Relaxed structures: V2SbTeS

The amount of Fe in V2SbTeS was varied, by putting it in place of one V atom (6-fold site) in cells of 40, 20 and 10 atoms. In each cell the atoms and the lattice relaxed.

Fe substituting for V (6-fold site) in V2SbTeS (P21/m), 25% Fe, spin-polarized, relaxed in PBEsol:
10
Lattice="0 -3.3432 0 -6.4025 0 -0.0278 2.4571 0 -8.9575" pbc="T T T"
Te 0.931 -2.507 -8.865
Te -2.435 -0.836 -8.905
Fe -3.415 -2.507 -7.248
S -1.524 -2.507 -6.088
Sb -4.783 -0.836 -5.864
V -0.911 -0.836 -4.653
V -3.019 -2.507 -4.406
Sb -5.496 -2.507 -3.221
S -2.478 -0.836 -2.954
V -0.542 -0.836 -1.708
